Relaxed structures: Sc3Ag4Ge2

One point defect at a time was put into Sc3Ag4Ge2: Ge vacancy; Ag vacancy (9-fold site); Ag interstitial. The perfect cell has 27 atoms. Its lattice was held, and the atoms relaxed.

A neutral Ge vacancy in Sc3Ag4Ge2 (P31m), 27-atom cell, relaxed in r2SCAN:
{"group": "R3", "cell": {"a": 12.109, "c": 11.962}, "sites": [["Ag", "9b", 0.0103, 0.6707, 0.3333], ["Ag", "9b", 0.0707, 0.8517, 0.4994], ["Ag", "9b", 0.0844, 0.5763, 0.5064], ["Ag", "9b", 0.0847, 0.5791, 0.8269], ["Ge", "3a", 0, 0, 0.1697], ["Ge", "3a", 0, 0, 0.8325], ["Ge", "9b", 0.0013, 0.3281, 0.4999], ["Sc", "9b", 0.1891, 0.4708, 0.337], ["Sc", "9b", 0.1898, 0.4661, 0.9949], ["Sc", "9b", 0.1954, 0.4702, 0.6683]]}

A neutral Ge vacancy in Sc3Ag4Ge2 (P31m), 27-atom cell, relaxed in PBEsol:
{"group": "R3", "cell": {"a": 12.0, "c": 11.837}, "sites": [["Ag", "9b", 0.0091, 0.6707, 0.3333], ["Ag", "9b", 0.0734, 0.8511, 0.4998], ["Ag", "9b", 0.0849, 0.5764, 0.5054], ["Ag", "9b", 0.0853, 0.579, 0.8276], ["Ge", "3a", 0, 0, 0.1691], ["Ge", "3a", 0, 0, 0.8328], ["Ge", "9b", 0.0008, 0.3285, 0.4999], ["Sc", "9b", 0.1906, 0.4702, 0.3367], ["Sc", "9b", 0.1908, 0.4665, 0.9955], ["Sc", "9b", 0.1955, 0.4691, 0.6679]]}

A neutral Ag vacancy (9-fold site) in Sc3Ag4Ge2 (P31m), 27-atom cell, relaxed in r2SCAN:
{"group": "R3m", "cell": {"a": 12.109, "c": 11.962}, "sites": [["Ag", "3a", 0, 0, 0.3192], ["Ag", "3a", 0, 0, 0.6802], ["Ag", "9b", 0.08, 0.1599, 0.8663], ["Ag", "9b", 0.0809, 0.1619, 0.1357], ["Ag", "9b", 0.0831, 0.1662, 0.4993], ["Ge", "18c", 0.0009, 0.3337, 0.4999], ["Sc", "9b", 0.1886, 0.3773, 0.6705], ["Sc", "9b", 0.1918, 0.3835, 0.3304], ["Sc", "9b", 0.1975, 0.395, 0.9983]]}

A neutral Ag vacancy (9-fold site) in Sc3Ag4Ge2 (P31m), 27-atom cell, relaxed in PBEsol:
{"group": "R3m", "cell": {"a": 12.0, "c": 11.837}, "sites": [["Ag", "3a", 0, 0, 0.3182], ["Ag", "3a", 0, 0, 0.681], ["Ag", "9b", 0.0804, 0.1608, 0.8667], ["Ag", "9b", 0.0813, 0.1625, 0.1348], ["Ag", "9b", 0.0831, 0.1661, 0.4992], ["Ge", "18c", 0.0007, 0.3335, 0.5], ["Sc", "9b", 0.1889, 0.3778, 0.6704], ["Sc", "9b", 0.1927, 0.3854, 0.3309], ["Sc", "9b", 0.1983, 0.3966, 0.9982]]}

A neutral Ag interstitial in Sc3Ag4Ge2 (P31m), 27-atom cell, relaxed in r2SCAN:
28
Lattice="3.4954 -6.0543 -3.9875 -6.9909 0 -3.9875 3.4954 6.0543 -3.9875" pbc="T T T"
Ag -1.769 0 -9.707
Ag 0.724 0 -8.401
Sc -1.37 -2.523 -8.114
Sc -1.37 2.523 -8.114
Sc 3.3 0 -7.893
Ag 6.652 0 -7.897
Ag -1.442 0 -7.022
Ag -2.678 -4.207 -6.26
Ag -2.678 4.207 -6.26
Ag 0.887 -1.497 -6.07
Ag 0.887 1.497 -6.07
Ge 3.488 -2.024 -5.992
Ge -3.548 -1.863 -6.001
Ge -3.548 1.863 -6.001
Ge 3.488 2.024 -5.992
Ge -0.028 -3.971 -5.945
Ge -0.028 3.971 -5.945
Ag -2.239 0 -4.709
Sc 1.983 -3.37 -3.977
Sc 2.931 0 -4.033
Sc 1.983 3.37 -3.977
Sc -1.464 -2.596 -3.948
Ag 0.224 0 -3.906
Sc -1.464 2.596 -3.948
Sc -4.537 0 -3.664
Ag -1.861 0 -2.08
Ag 0.825 -1.562 -1.791
Ag 0.825 1.562 -1.791

A neutral Ag interstitial in Sc3Ag4Ge2 (P31m), 27-atom cell, relaxed in PBEsol:
28
Lattice="3.464 -5.9999 -3.9458 -6.9281 0 -3.9458 3.464 5.9999 -3.9458" pbc="T T T"
Ag -1.768 0 -9.594
Ag 0.709 0 -8.328
Sc -1.33 -2.485 -8.036
Sc -1.33 2.485 -8.036
Sc 3.258 0 -7.802
Ag 6.587 0 -7.796
Ag -1.44 0 -6.93
Ag -2.648 -4.148 -6.201
Ag -2.648 4.148 -6.201
Ge -3.512 -1.827 -5.951
Ag 0.884 -1.487 -6.016
Ag 0.884 1.487 -6.016
Ge -3.512 1.827 -5.951
Ge -0.019 -3.944 -5.888
Ge 3.458 -2.009 -5.925
Ge 3.458 2.009 -5.925
Ge -0.019 3.944 -5.888
Ag -2.244 0 -4.633
Sc 2.881 0 -4.005
Sc 1.963 -3.343 -3.933
Sc -1.433 -2.565 -3.915
Ag 0.212 0 -3.871
Sc -1.433 2.565 -3.915
Sc 1.963 3.343 -3.933
Sc -4.526 0 -3.621
Ag -1.842 0 -2.042
Ag 0.817 -1.548 -1.765
Ag 0.817 1.548 -1.765
